Relaxed structures: Al2CO

Films of Al2CO with (11-20) faces were cut to different thicknesses. Each has the bulk's composition, and bare surfaces. Indices refer to the conventional cell of the ordered crystal (R3m). On the cubic axes of the simpler crystal in which C and O aren't told apart, (11-20) is of the type {110}. The in-plane lattice was held at the bulk's, and all atoms relaxed.

The (11-20) surface of Al2CO (R3m), 4.8 Å film, relaxed in PBEsol (VASP):
12
Lattice="5.3729 -0.0001 0 -1.9438 5.2493 0 0 0 16.2317" pbc="T T F"
C 0.901 3.303 6.341
O 4.3 0.764 6.737
Al -0.779 2.538 6.651
Al 0.744 5.151 6.697
C 1.675 0.713 8.116
Al 1.614 2.656 8.116
O 3.467 3.304 8.116
Al 3.372 5.247 8.116
O 4.3 0.764 9.495
Al 0.744 5.151 9.535
Al -0.779 2.538 9.58
C 0.901 3.303 9.891

The (11-20) surface of Al2CO (R3m), 4.8 Å film, relaxed in PBE (CP2K):
12
Lattice="5.4248 0.014 0 -1.9489 5.263 0 0 0 16.2317" pbc="T T F"
C 0.896 3.325 6.348
Al -0.768 2.541 6.645
O 4.349 0.77 6.727
Al 0.769 5.169 6.702
Al 5.39 0.016 8.116
C 1.697 0.724 8.116
Al 1.624 2.671 8.116
O 3.495 3.33 8.116
O 4.349 0.77 9.505
Al 0.769 5.169 9.529
Al -0.768 2.541 9.587
C 0.896 3.325 9.883

The (11-20) surface of Al2CO (R3m), 6.5 Å film, relaxed in PBEsol (VASP):
16
Lattice="5.3729 -0.0001 0 -1.9438 5.2493 0 0 0 17.8476" pbc="T T F"
C 0.871 3.295 6.296
Al -0.79 2.544 6.692
Al 0.77 5.113 6.777
O 4.323 0.761 6.857
Al 1.596 2.634 8.014
Al 0.022 0.004 8.12
O 3.458 3.303 8.097
C 1.752 0.719 8.167
Al -0.95 2.629 9.727
C 0.781 3.343 9.681
Al 2.568 0.009 9.834
O 4.43 0.679 9.75
O 3.351 3.385 10.991
Al 1.742 2.488 11.071
Al -1.762 5.169 11.155
C 1.843 0.671 11.551

The (11-20) surface of Al2CO (R3m), 6.5 Å film, relaxed in PBE (CP2K):
16
Lattice="5.4248 0.014 0 -1.9489 5.263 0 0 0 17.8476" pbc="T T F"
C 0.87 3.315 6.307
Al -0.778 2.549 6.69
O 4.368 0.767 6.84
Al 0.791 5.13 6.781
Al 1.61 2.646 8.01
Al 0.039 0.009 8.105
O 3.497 3.326 8.096
C 1.769 0.727 8.159
Al -0.935 2.641 9.743
C 0.795 3.359 9.688
Al 2.584 0.014 9.837
O 4.471 0.695 9.752
O 3.393 3.399 11.008
Al 1.765 2.499 11.067
Al -1.753 5.18 11.158
C 1.845 0.684 11.541

The (11-20) surface of Al2CO (R3m), 8.1 Å film, relaxed in PBEsol (VASP):
20
Lattice="5.3729 -0.0001 0 -1.9438 5.2493 0 0 0 19.4635" pbc="T T F"
C 0.907 3.281 6.315
Al -0.755 2.524 6.7
Al 0.758 5.106 6.744
O 4.304 0.754 6.854
Al 5.353 0.004 8.146
C 1.708 0.705 8.104
Al 1.619 2.626 8.053
O 3.493 3.288 8.177
Al 2.526 0.015 9.732
O 4.415 0.697 9.732
Al -0.885 2.666 9.732
C 0.889 3.352 9.732
Al 5.353 0.004 11.317
O 3.493 3.288 11.287
C 1.708 0.705 11.359
Al 1.619 2.626 11.41
O 4.304 0.754 12.61
Al 0.758 5.106 12.72
Al -0.755 2.524 12.764
C 0.907 3.281 13.148

The (11-20) surface of Al2CO (R3m), 8.1 Å film, relaxed in PBE (CP2K):
20
Lattice="5.4248 0.014 0 -1.9489 5.263 0 0 0 19.4635" pbc="T T F"
C 0.903 3.301 6.321
Al -0.746 2.527 6.687
Al 0.783 5.122 6.749
O 4.355 0.76 6.838
Al 1.627 2.639 8.049
Al 0.004 0.013 8.136
C 1.734 0.715 8.101
O 3.525 3.316 8.171
Al 2.547 0.014 9.732
O 4.467 0.703 9.732
Al -0.886 2.68 9.732
C 0.888 3.359 9.732
Al 0.004 0.013 11.328
O 3.525 3.316 11.292
C 1.734 0.715 11.363
Al 1.627 2.639 11.414
O 4.355 0.76 12.626
Al 0.783 5.122 12.715
Al -0.746 2.527 12.776
C 0.903 3.301 13.143

The (11-20) surface of Al2CO (R3m), 9.7 Å film, relaxed in PBEsol (VASP):
24
Lattice="5.3729 -0.0001 0 -1.9438 5.2493 0 0 0 21.0794" pbc="T T F"
C 0.898 3.274 6.303
Al -0.765 2.524 6.703
Al 0.773 5.095 6.756
O 4.32 0.748 6.89
Al 1.612 2.614 8.032
C 1.738 0.699 8.125
O 3.477 3.291 8.179
Al -1.934 5.249 8.164
Al -0.923 2.67 9.748
C 0.842 3.335 9.682
O 4.443 0.685 9.802
Al 0.605 5.248 9.761
Al 0.048 0.045 11.332
Al 1.577 2.624 11.319
O 3.471 3.31 11.278
C 1.814 0.71 11.398
O 4.449 0.666 12.9
Al -0.962 2.624 12.915
C 0.767 3.324 12.954
Al 0.64 5.239 13.047
O 3.348 3.373 14.19
Al 1.745 2.47 14.324
Al -1.737 5.149 14.376
C 1.87 0.649 14.777

The (11-20) surface of Al2CO (R3m), 9.7 Å film, relaxed in PBE (CP2K):
24
Lattice="5.4248 0.014 0 -1.9489 5.263 0 0 0 21.0794" pbc="T T F"
C 0.897 3.293 6.308
Al -0.753 2.525 6.69
Al 0.794 5.111 6.758
O 4.367 0.753 6.869
Al 1.624 2.626 8.028
Al 0.03 0.005 8.147
C 1.759 0.709 8.118
O 3.513 3.316 8.174
Al -0.915 2.686 9.748
C 0.852 3.348 9.683
O 4.488 0.698 9.797
Al 0.617 5.265 9.76
Al 0.06 0.055 11.332
Al 1.592 2.633 11.319
O 3.514 3.33 11.282
C 1.827 0.716 11.396
O 4.488 0.685 12.905
Al -0.944 2.637 12.932
C 0.784 3.34 12.962
Al 0.649 5.258 13.051
O 3.393 3.384 14.21
Al 1.768 2.479 14.321
Al -1.728 5.156 14.389
C 1.872 0.662 14.771
